Relaxed structures: Mo4Ag

Films of Mo4Ag with (010) faces were cut to different thicknesses. Each has the bulk's composition, and bare surfaces. Indices refer to the conventional cell of the ordered crystal (Fmmm). On the cubic axes of the simpler crystal in which Mo and Ag aren't told apart, (010) is of the type {110}. The in-plane lattice was held at the bulk's, and all atoms relaxed.

The (010) surface of Mo4Ag (Fmmm), 4.4 Å film, relaxed in PBE (VASP):
10
Lattice="3.1748 0 0 -1.5874 11.5051 0 0 0 15.2123" pbc="T T F"
Ag 1.587 0 6.318
Mo 1.587 4.643 6.606
Mo 0 6.862 6.606
Mo 0 2.395 6.693
Mo 1.587 9.11 6.693
Mo 1.587 2.395 8.519
Mo 0 9.11 8.519
Mo 0 4.643 8.607
Mo 1.587 6.862 8.607
Ag 0 0 8.894

The (010) surface of Mo4Ag (Fmmm), 6.6 Å film, relaxed in PBE (VASP):
15
Lattice="3.1748 0 0 -1.5874 11.5051 0 0 0 17.4245" pbc="T T F"
Ag 1.587 0 6.367
Mo 1.587 4.637 6.529
Mo 0 6.868 6.529
Mo 0 2.59 6.629
Mo 1.587 8.915 6.629
Ag 0 0 8.712
Mo 1.587 2.415 8.712
Mo 0 4.645 8.712
Mo 1.587 6.861 8.712
Mo 0 9.09 8.712
Mo 0 2.59 10.796
Mo 1.587 8.915 10.796
Mo 1.587 4.637 10.896
Mo 0 6.868 10.896
Ag 1.587 0 11.058

The (010) surface of Mo4Ag (Fmmm), 8.8 Å film, relaxed in PBE (VASP):
20
Lattice="3.1748 0 0 -1.5874 11.5051 0 0 0 19.6368" pbc="T T F"
Ag 1.587 0 6.276
Mo 1.587 4.682 6.544
Mo 0 6.823 6.544
Mo 0 2.469 6.701
Mo 1.587 9.037 6.701
Mo 1.587 2.424 8.623
Mo 0 9.081 8.623
Ag 0 0 8.686
Mo 0 4.644 8.704
Mo 1.587 6.861 8.704
Mo 1.587 4.644 10.932
Mo 0 6.861 10.932
Ag 1.587 0 10.951
Mo 0 2.424 11.014
Mo 1.587 9.081 11.014
Mo 1.587 2.469 12.936
Mo 0 9.037 12.936
Mo 0 4.682 13.093
Mo 1.587 6.823 13.093
Ag 0 0 13.361
